Relaxed structures: Sr2CuFeO3Se

In Sr2CuFeO3Se, every Fe atom was replaced by Mn or Ni. Each began in the structure of Sr2CuFeO3Se, and the atoms and the lattice relaxed within its symmetry.

Sr2CuFeO3Se (P4/nmm), spin-polarized, relaxed in r2SCAN (VASP):
{"group": "P4/nmm", "origin": 2, "cell": {"a": 3.943, "c": 15.993}, "sites": [["Cu", "2a", 0.25, 0.75, 0], ["Fe", "2c", 0.25, 0.25, 0.315], ["O", "2c", 0.25, 0.25, 0.4331], ["O", "4f", 0.25, 0.75, 0.2946], ["Se", "2c", 0.25, 0.25, 0.0957], ["Sr", "2c", 0.25, 0.25, 0.5871], ["Sr", "2c", 0.25, 0.25, 0.8068]]}

Sr2CuFeO3Se (P4/nmm), spin-polarized, relaxed in SOGGA (VASP):
{"group": "P4/nmm", "origin": 2, "cell": {"a": 3.879, "c": 15.78}, "sites": [["Cu", "2a", 0.25, 0.75, 0], ["Fe", "2c", 0.25, 0.25, 0.3116], ["O", "2c", 0.25, 0.25, 0.4324], ["O", "4f", 0.25, 0.75, 0.2937], ["Se", "2c", 0.25, 0.25, 0.0963], ["Sr", "2c", 0.25, 0.25, 0.5872], ["Sr", "2c", 0.25, 0.25, 0.8086]]}

Sr2CuMnO3Se (P4/nmm), spin-polarized, relaxed in PBEsol (VASP):
{"group": "P4/nmm", "origin": 2, "cell": {"a": 3.875, "c": 15.929}, "sites": [["Cu", "2a", 0.25, 0.75, 0], ["Mn", "2c", 0.25, 0.25, 0.3102], ["O", "2c", 0.25, 0.25, 0.4317], ["O", "4f", 0.25, 0.75, 0.2941], ["Se", "2c", 0.25, 0.25, 0.0965], ["Sr", "2c", 0.25, 0.25, 0.585], ["Sr", "2c", 0.25, 0.25, 0.8081]]}

Sr2CuMnO3Se (P4/nmm), spin-polarized, relaxed in SOGGA (VASP):
{"group": "P4/nmm", "origin": 2, "cell": {"a": 3.867, "c": 15.836}, "sites": [["Cu", "2a", 0.25, 0.75, 0], ["Mn", "2c", 0.25, 0.25, 0.3094], ["O", "2c", 0.25, 0.25, 0.4315], ["O", "4f", 0.25, 0.75, 0.2935], ["Se", "2c", 0.25, 0.25, 0.0964], ["Sr", "2c", 0.25, 0.25, 0.5854], ["Sr", "2c", 0.25, 0.25, 0.809]]}

Sr2CuNiO3Se (P4/nmm), spin-polarized, relaxed in PBEsol (VASP):
{"group": "P4/nmm", "origin": 2, "cell": {"a": 3.811, "c": 16.292}, "sites": [["Cu", "2a", 0.25, 0.75, 0], ["Ni", "2c", 0.25, 0.25, 0.317], ["O", "2c", 0.25, 0.25, 0.4345], ["O", "4f", 0.25, 0.75, 0.2964], ["Se", "2c", 0.25, 0.25, 0.0945], ["Sr", "2c", 0.25, 0.25, 0.5838], ["Sr", "2c", 0.25, 0.25, 0.7987]]}

Sr2CuNiO3Se (P4/nmm), spin-polarized, relaxed in SOGGA (VASP):
{"group": "P4/nmm", "origin": 2, "cell": {"a": 3.802, "c": 16.175}, "sites": [["Cu", "2a", 0.25, 0.75, 0], ["Ni", "2c", 0.25, 0.25, 0.3162], ["O", "2c", 0.25, 0.25, 0.4342], ["O", "4f", 0.25, 0.75, 0.2958], ["Se", "2c", 0.25, 0.25, 0.0947], ["Sr", "2c", 0.25, 0.25, 0.5844], ["Sr", "2c", 0.25, 0.25, 0.8002]]}
